Relaxed structures: Pd9Au2Ag

In Pd9Au2Ag, one Au atom in 4 was replaced by Co, Ni or In. All runs used one cell of 24 atoms, in which the atoms and the lattice relaxed.

Pd9Au2Ag (P4/mmm), relaxed in PBEsol:
{"group": "P4/mmm", "cell": {"a": 3.916, "c": 11.804}, "sites": [["Ag", "1c", 0.5, 0.5, 0], ["Au", "2h", 0.5, 0.5, 0.3329], ["Pd", "1a", 0, 0, 0], ["Pd", "2e", 0, 0.5, 0.5], ["Pd", "2g", 0, 0, 0.3326], ["Pd", "4i", 0, 0.5, 0.1658]]}

Co substituting for Au in Pd9Au2Ag (P4/mmm), 1 in 4, spin-polarized, relaxed in PBEsol:
{"group": "I4mm", "cell": {"a": 5.522, "c": 23.406}, "sites": [["Ag", "2a", 0, 0, 0.0003], ["Ag", "2a", 0, 0, 0.5018], ["Au", "2a", 0, 0, 0.3331], ["Au", "2a", 0, 0, 0.6664], ["Au", "2a", 0, 0, 0.8317], ["Co", "2a", 0, 0, 0.1668], ["Pd", "4b", 0, 0.5, 0.0013], ["Pd", "4b", 0, 0.5, 0.1664], ["Pd", "4b", 0, 0.5, 0.3323], ["Pd", "8c", 0.2451, 0.2451, 0.0855], ["Pd", "8c", 0.2454, 0.2454, 0.2474], ["Pd", "8c", 0.25, 0.25, 0.417]]}

Co substituting for Au in Pd9Au2Ag (P4/mmm), 1 in 4, spin-polarized, relaxed in r2SCAN (doubtful):
{"group": "I4mm", "cell": {"a": 5.58, "c": 23.605}, "sites": [["Ag", "2a", 0, 0, 0.0005], ["Ag", "2a", 0, 0, 0.5016], ["Au", "2a", 0, 0, 0.3328], ["Au", "2a", 0, 0, 0.6664], ["Au", "2a", 0, 0, 0.8321], ["Co", "2a", 0, 0, 0.1667], ["Pd", "4b", 0, 0.5, 0.0012], ["Pd", "4b", 0, 0.5, 0.1664], ["Pd", "4b", 0, 0.5, 0.3324], ["Pd", "8c", 0.2455, 0.2455, 0.0855], ["Pd", "8c", 0.2457, 0.2457, 0.2475], ["Pd", "8c", 0.2499, 0.2499, 0.417]]}

Ni substituting for Au in Pd9Au2Ag (P4/mmm), 1 in 4, spin-polarized, relaxed in PBEsol:
{"group": "I4mm", "cell": {"a": 5.521, "c": 23.387}, "sites": [["Ag", "2a", 0, 0, 0.0004], ["Ag", "2a", 0, 0, 0.5019], ["Au", "2a", 0, 0, 0.3331], ["Au", "2a", 0, 0, 0.6664], ["Au", "2a", 0, 0, 0.8317], ["Ni", "2a", 0, 0, 0.1666], ["Pd", "4b", 0, 0.5, 0.0013], ["Pd", "4b", 0, 0.5, 0.1663], ["Pd", "4b", 0, 0.5, 0.3323], ["Pd", "8c", 0.2454, 0.2454, 0.0854], ["Pd", "8c", 0.2456, 0.2456, 0.2475], ["Pd", "8c", 0.25, 0.25, 0.4171]]}

Ni substituting for Au in Pd9Au2Ag (P4/mmm), 1 in 4, spin-polarized, relaxed in r2SCAN (doubtful):
{"group": "I4mm", "cell": {"a": 5.584, "c": 23.519}, "sites": [["Ag", "2a", 0, 0, 0.0004], ["Ag", "2a", 0, 0, 0.502], ["Au", "2a", 0, 0, 0.3329], ["Au", "2a", 0, 0, 0.6664], ["Au", "2a", 0, 0, 0.8316], ["Ni", "2a", 0, 0, 0.1669], ["Pd", "4b", 0, 0.5, 0.0015], ["Pd", "4b", 0, 0.5, 0.1664], ["Pd", "4b", 0, 0.5, 0.3321], ["Pd", "8c", 0.2449, 0.2449, 0.0858], ["Pd", "8c", 0.2452, 0.2452, 0.2472], ["Pd", "8c", 0.2499, 0.2499, 0.417]]}

In substituting for Au in Pd9Au2Ag (P4/mmm), 1 in 4, relaxed in PBEsol:
{"group": "I4mm", "cell": {"a": 5.55, "c": 23.62}, "sites": [["Ag", "2a", 0, 0, 0], ["Ag", "2a", 0, 0, 0.4997], ["Au", "2a", 0, 0, 0.3334], ["Au", "2a", 0, 0, 0.6664], ["Au", "2a", 0, 0, 0.8339], ["In", "2a", 0, 0, 0.1665], ["Pd", "4b", 0, 0.5, 0.1664], ["Pd", "4b", 0, 0.5, 0.3339], ["Pd", "4b", 0, 0.5, 0.4997], ["Pd", "8c", 0.2499, 0.2499, 0.5827], ["Pd", "8c", 0.2499, 0.2499, 0.7502], ["Pd", "8c", 0.25, 0.25, 0.417]]}

In substituting for Au in Pd9Au2Ag (P4/mmm), 1 in 4, relaxed in r2SCAN:
{"group": "I4mm", "cell": {"a": 5.601, "c": 23.804}, "sites": [["Ag", "2a", 0, 0, 0.0001], ["Ag", "2a", 0, 0, 0.4998], ["Au", "2a", 0, 0, 0.3333], ["Au", "2a", 0, 0, 0.6665], ["Au", "2a", 0, 0, 0.8337], ["In", "2a", 0, 0, 0.1666], ["Pd", "4b", 0, 0.5, 0.1664], ["Pd", "4b", 0, 0.5, 0.3338], ["Pd", "4b", 0, 0.5, 0.4998], ["Pd", "8c", 0.2497, 0.2497, 0.25], ["Pd", "8c", 0.2497, 0.2497, 0.083], ["Pd", "8c", 0.2499, 0.2499, 0.417]]}
